Ta12SnGeSi2 (Fm-3)

Ta12SnGeSi2 was derived from Ta6GeSi (Pm-3; itself made from V3Si by substitution) by replacing 50% of the Ge by Sn in an ordered pattern.

Method
We optimised the atoms and lattice with plane-wave r2SCAN in VASP, keeping the symmetry. We then ran LDA (VASP) on the result. For comparison we relaxed it with the machine-learned potential PET-OMAD-S.

Computing times, on virtual CPUs of a shared Intel Xeon server
Method | k-points | One run
r2SCAN (VASP) | 6×6×6 | not given
r2SCAN (GPAW) | 6×6×6 | 23 min on 8 CPUs
LDA (VASP) | 6×6×6 | not given
LAK (VASP) | 6×6×6 | not given
PET-OMAD-S | n/a | under 1 s on 1 CPU
One run is the wall time to compute the 16-atom cell from scratch, at fixed geometry with those k-points, plus any analysis of its bands, orbitals and charges, which differs between methods.

The density of states is a broadened average over interpolated bands, and can be 20% or more from the value at the Fermi level itself.

Structure
{"space_group": "Fm-3 (No. 202)", "abc_angstrom": [10.337, 10.337, 10.337], "angles": [90, 90, 90], "sites": [["Si", "8c", 0.25, 0.25, 0.25], ["Sn", "4b", 0, 0, 0.5], ["Ge", "4a", 0, 0, 0], ["Ta", "48h", 0, 0.1262, 0.2436]]}

Properties
Method | Formation energy (eV/atom) | Volume per atom (Å³) | Bulk modulus (GPa) | Density of states within 0.4 eV of E_F (states/eV per atom)
r2SCAN | −0.202 | 17.26 | n/a | 0.88
PET-OMAD-S | −0.227 | 16.86 | 187 | n/a
LDA | n/a | n/a | n/a | 0.96

It has no band gap in r2SCAN, and the states at the Fermi level are mainly Ta d.

Stability
At 0 K, PET-OMAD-S finds no imaginary vibration at the zone centre. Its r2SCAN energy of mixing from Ta6GeSi and Ta6SnSi in the Pm-3 structure is −8 meV/atom.